Relaxed structures: In2O3

A uniaxial stress strained In2O3 along [11-20]. Positive strain is tensile. The atoms and the rest of the lattice relaxed, so that the only stress is the imposed one.

In2O3 (R-3c), +0.75% uniaxial strain along [11-20], relaxed in PBEsol (VASP):
{"group": "C2/c", "cell": {"a": 9.529, "b": 5.559, "c": 5.791, "beta": 123.33}, "sites": [["In", "8f", 0.1072, 0.2504, 0.0728], ["O", "4e", 0, 0.0451, 0.25], ["O", "8f", 0.1479, 0.3983, 0.7497]]}

In2O3 (R-3c), +1.5% uniaxial strain along [11-20], relaxed in PBEsol (VASP):
{"group": "C2/c", "cell": {"a": 9.501, "b": 5.601, "c": 5.779, "beta": 123.36}, "sites": [["In", "8f", 0.1069, 0.2508, 0.0733], ["O", "4e", 0, 0.0446, 0.25], ["O", "8f", 0.1479, 0.3986, 0.7495]]}

In2O3 (R-3c), +2.25% uniaxial strain along [11-20], relaxed in PBEsol (VASP):
{"group": "C2/c", "cell": {"a": 9.474, "b": 5.642, "c": 5.768, "beta": 123.4}, "sites": [["In", "8f", 0.1067, 0.2512, 0.0738], ["O", "4e", 0, 0.0441, 0.25], ["O", "8f", 0.1479, 0.3989, 0.7492]]}

In2O3 (R-3c), +2.25% uniaxial strain along [11-20], other dimensions held, relaxed in PBEsol (VASP):
{"group": "C2/c", "cell": {"a": 9.558, "b": 5.642, "c": 5.803, "beta": 123.3}, "sites": [["In", "8f", 0.1067, 0.2509, 0.0727], ["O", "4e", 0, 0.0449, 0.25], ["O", "8f", 0.148, 0.3984, 0.7492]]}
